Relaxed structures: YbPb

One point defect at a time was put into YbPb: Yb vacancy; Pb vacancy. The perfect cell has 32 atoms. Its lattice was held, and the atoms relaxed.

YbPb (P4/mmm), relaxed in r2SCAN:
{"group": "P4/mmm", "cell": {"a": 3.56, "c": 4.469}, "sites": [["Pb", "1d", 0.5, 0.5, 0.5], ["Yb", "1a", 0, 0, 0]]}

A neutral Yb vacancy in YbPb (P4/mmm), 32-atom cell, relaxed in r2SCAN:
{"group": "I4/mmm", "cell": {"a": 10.07, "c": 17.877}, "sites": [["Pb", "16n", 0, 0.2489, 0.1261], ["Pb", "16n", 0, 0.2513, 0.3762], ["Yb", "2b", 0, 0, 0.5], ["Yb", "4c", 0, 0.5, 0], ["Yb", "4d", 0, 0.5, 0.25], ["Yb", "4e", 0, 0, 0.2505], ["Yb", "8f", 0.25, 0.25, 0.25], ["Yb", "8h", 0.2354, 0.2354, 0]]}

A neutral Yb vacancy in YbPb (P4/mmm), 32-atom cell, relaxed in PBEsol:
{"group": "I4/mmm", "cell": {"a": 9.938, "c": 17.76}, "sites": [["Pb", "16n", 0, 0.2483, 0.1256], ["Pb", "16n", 0, 0.2512, 0.3761], ["Yb", "2b", 0, 0, 0.5], ["Yb", "4c", 0, 0.5, 0], ["Yb", "4d", 0, 0.5, 0.25], ["Yb", "4e", 0, 0, 0.2506], ["Yb", "8f", 0.25, 0.25, 0.25], ["Yb", "8h", 0.2373, 0.2373, 0]]}

A neutral Pb vacancy in YbPb (P4/mmm), 32-atom cell, relaxed in r2SCAN:
{"group": "I4/mmm", "cell": {"a": 10.07, "c": 17.877}, "sites": [["Pb", "2a", 0, 0, 0], ["Pb", "4c", 0, 0.5, 0], ["Pb", "4d", 0, 0.5, 0.25], ["Pb", "4e", 0, 0, 0.2564], ["Pb", "8f", 0.25, 0.25, 0.25], ["Pb", "8h", 0.2453, 0.2453, 0.5], ["Yb", "16n", 0, 0.2485, 0.1251], ["Yb", "16n", 0, 0.2548, 0.3762]]}

A neutral Pb vacancy in YbPb (P4/mmm), 32-atom cell, relaxed in PBEsol:
{"group": "I4/mmm", "cell": {"a": 9.938, "c": 17.76}, "sites": [["Pb", "2a", 0, 0, 0], ["Pb", "4c", 0, 0.5, 0], ["Pb", "4d", 0, 0.5, 0.25], ["Pb", "4e", 0, 0, 0.2554], ["Pb", "8f", 0.25, 0.25, 0.25], ["Pb", "8h", 0.2464, 0.2464, 0.5], ["Yb", "16n", 0, 0.2489, 0.125], ["Yb", "16n", 0, 0.2534, 0.3768]]}
